Relaxed structures: CrTa4NbB6

In CrTa4NbB6, every Nb atom was replaced by V or Zr. Each began in the structure of CrTa4NbB6, and the atoms and the lattice relaxed within its symmetry.

CrTa4NbB6 (P2/m), relaxed in OFR2 (VASP):
{"group": "P2/m", "cell": {"a": 5.523, "b": 3.198, "c": 7.823, "beta": 90.15}, "sites": [["B", "1a", 0, 0, 0], ["B", "1e", 0.5, 0.5, 0], ["B", "2m", 0.3221, 0, 0.3407], ["B", "2n", 0.1547, 0.5, 0.6533], ["Cr", "1c", 0, 0, 0.5], ["Nb", "1h", 0.5, 0.5, 0.5], ["Ta", "2m", 0.3319, 0, 0.8268], ["Ta", "2n", 0.1663, 0.5, 0.1685]]}

CrTa4NbB6 (P2/m), relaxed in HSE12s (our DFT code):
{"group": "P2/m", "cell": {"a": 5.513, "b": 3.189, "c": 7.795, "beta": 90.23}, "sites": [["B", "1a", 0, 0, 0], ["B", "1e", 0.5, 0.5, 0], ["B", "2m", 0.3214, 0, 0.3417], ["B", "2n", 0.1525, 0.5, 0.6506], ["Cr", "1c", 0, 0, 0.5], ["Nb", "1h", 0.5, 0.5, 0.5], ["Ta", "2m", 0.3316, 0, 0.8263], ["Ta", "2n", 0.1666, 0.5, 0.1687]]}

CrTa4NbB6 (P2/m), relaxed in optB88-vdW (SIESTA):
{"group": "P2/m", "cell": {"a": 5.558, "b": 3.22, "c": 7.867, "beta": 90.15}, "sites": [["B", "1a", 0, 0, 0], ["B", "1e", 0.5, 0.5, 0], ["B", "2m", 0.3225, 0, 0.34], ["B", "2n", 0.1551, 0.5, 0.6541], ["Cr", "1c", 0, 0, 0.5], ["Nb", "1h", 0.5, 0.5, 0.5], ["Ta", "2m", 0.332, 0, 0.827], ["Ta", "2n", 0.1662, 0.5, 0.1685]]}

CrTa4VB6 (P2/m), relaxed in PBEsol (our DFT code):
{"group": "P2/m", "cell": {"a": 5.462, "b": 3.154, "c": 7.635, "beta": 90.0}, "sites": [["B", "1a", 0, 0, 0], ["B", "1e", 0.5, 0.5, 0], ["B", "2m", 0.3302, 0, 0.6472], ["B", "2n", 0.1633, 0.5, 0.3542], ["Cr", "1c", 0, 0, 0.5], ["Ta", "2m", 0.3331, 0, 0.1764], ["Ta", "2n", 0.1665, 0.5, 0.8257], ["V", "1h", 0.5, 0.5, 0.5]]}

CrTa4VB6 (P2/m), relaxed in HSE06 (our DFT code):
{"group": "P2/m", "cell": {"a": 5.481, "b": 3.158, "c": 7.64, "beta": 90.03}, "sites": [["B", "1a", 0, 0, 0], ["B", "1e", 0.5, 0.5, 0], ["B", "2m", 0.3303, 0, 0.3541], ["B", "2n", 0.1627, 0.5, 0.6442], ["Cr", "1c", 0, 0, 0.5], ["Ta", "2m", 0.3327, 0, 0.8235], ["Ta", "2n", 0.1666, 0.5, 0.1746], ["V", "1h", 0.5, 0.5, 0.5]]}

CrTa4VB6 (P2/m), relaxed in HSE12s (our DFT code):
{"group": "P2/m", "cell": {"a": 5.481, "b": 3.157, "c": 7.612, "beta": 90.07}, "sites": [["B", "1a", 0, 0, 0], ["B", "1e", 0.5, 0.5, 0], ["B", "2m", 0.3302, 0, 0.355], ["B", "2n", 0.1624, 0.5, 0.643], ["Cr", "1c", 0, 0, 0.5], ["Ta", "2m", 0.3326, 0, 0.8234], ["Ta", "2n", 0.1666, 0.5, 0.1749], ["V", "1h", 0.5, 0.5, 0.5]]}

CrTa4VB6 (P2/m), relaxed in optB88-vdW (SIESTA):
{"group": "P2/m", "cell": {"a": 5.521, "b": 3.187, "c": 7.714, "beta": 90.0}, "sites": [["B", "1a", 0, 0, 0], ["B", "1e", 0.5, 0.5, 0], ["B", "2m", 0.3301, 0, 0.6488], ["B", "2n", 0.1632, 0.5, 0.3527], ["Cr", "1c", 0, 0, 0.5], ["Ta", "2m", 0.3331, 0, 0.1761], ["Ta", "2n", 0.1665, 0.5, 0.826], ["V", "1h", 0.5, 0.5, 0.5]]}

CrTa4ZrB6 (P2/m), relaxed in PBEsol (our DFT code):
{"group": "P2/m", "cell": {"a": 5.54, "b": 3.217, "c": 7.872, "beta": 90.16}, "sites": [["B", "1a", 0, 0, 0], ["B", "1e", 0.5, 0.5, 0], ["B", "2m", 0.315, 0, 0.3335], ["B", "2n", 0.1489, 0.5, 0.6569], ["Cr", "1c", 0, 0, 0.5], ["Ta", "2m", 0.3315, 0, 0.8285], ["Ta", "2n", 0.1661, 0.5, 0.1638], ["Zr", "1h", 0.5, 0.5, 0.5]]}

CrTa4ZrB6 (P2/m), relaxed in OFR2 (VASP):
{"group": "P2/m", "cell": {"a": 5.563, "b": 3.23, "c": 7.909, "beta": 90.16}, "sites": [["B", "1a", 0, 0, 0], ["B", "1e", 0.5, 0.5, 0], ["B", "2m", 0.3151, 0, 0.333], ["B", "2n", 0.1489, 0.5, 0.6574], ["Cr", "1c", 0, 0, 0.5], ["Ta", "2m", 0.3315, 0, 0.8289], ["Ta", "2n", 0.1662, 0.5, 0.1638], ["Zr", "1h", 0.5, 0.5, 0.5]]}

CrTa4ZrB6 (P2/m), relaxed in r2SCAN+rVV10 (our DFT code):
{"group": "P2/m", "cell": {"a": 5.559, "b": 3.23, "c": 7.909, "beta": 90.16}, "sites": [["B", "1a", 0, 0, 0], ["B", "1e", 0.5, 0.5, 0], ["B", "2m", 0.3152, 0, 0.3326], ["B", "2n", 0.149, 0.5, 0.6577], ["Cr", "1c", 0, 0, 0.5], ["Ta", "2m", 0.3315, 0, 0.829], ["Ta", "2n", 0.1662, 0.5, 0.1638], ["Zr", "1h", 0.5, 0.5, 0.5]]}

CrTa4ZrB6 (P2/m), relaxed in HSE06 (our DFT code):
{"group": "P2/m", "cell": {"a": 5.543, "b": 3.229, "c": 7.899, "beta": 90.19}, "sites": [["B", "1a", 0, 0, 0], ["B", "1e", 0.5, 0.5, 0], ["B", "2m", 0.314, 0, 0.3338], ["B", "2n", 0.1476, 0.5, 0.6558], ["Cr", "1c", 0, 0, 0.5], ["Ta", "2m", 0.3318, 0, 0.8284], ["Ta", "2n", 0.1662, 0.5, 0.164], ["Zr", "1h", 0.5, 0.5, 0.5]]}

CrTa4ZrB6 (P2/m), relaxed in HSE12s (our DFT code):
{"group": "P2/m", "cell": {"a": 5.533, "b": 3.231, "c": 7.892, "beta": 90.23}, "sites": [["B", "1a", 0, 0, 0], ["B", "1e", 0.5, 0.5, 0], ["B", "2m", 0.3133, 0, 0.3339], ["B", "2n", 0.1464, 0.5, 0.6552], ["Cr", "1c", 0, 0, 0.5], ["Ta", "2m", 0.3319, 0, 0.8284], ["Ta", "2n", 0.1663, 0.5, 0.1638], ["Zr", "1h", 0.5, 0.5, 0.5]]}

CrTa4ZrB6 (P2/m), relaxed in optB88-vdW (SIESTA):
{"group": "P2/m", "cell": {"a": 5.597, "b": 3.249, "c": 7.953, "beta": 90.17}, "sites": [["B", "1a", 0, 0, 0], ["B", "1e", 0.5, 0.5, 0], ["B", "2m", 0.3159, 0, 0.3324], ["B", "2n", 0.1497, 0.5, 0.6582], ["Cr", "1c", 0, 0, 0.5], ["Ta", "2m", 0.3315, 0, 0.829], ["Ta", "2n", 0.1662, 0.5, 0.1641], ["Zr", "1h", 0.5, 0.5, 0.5]]}
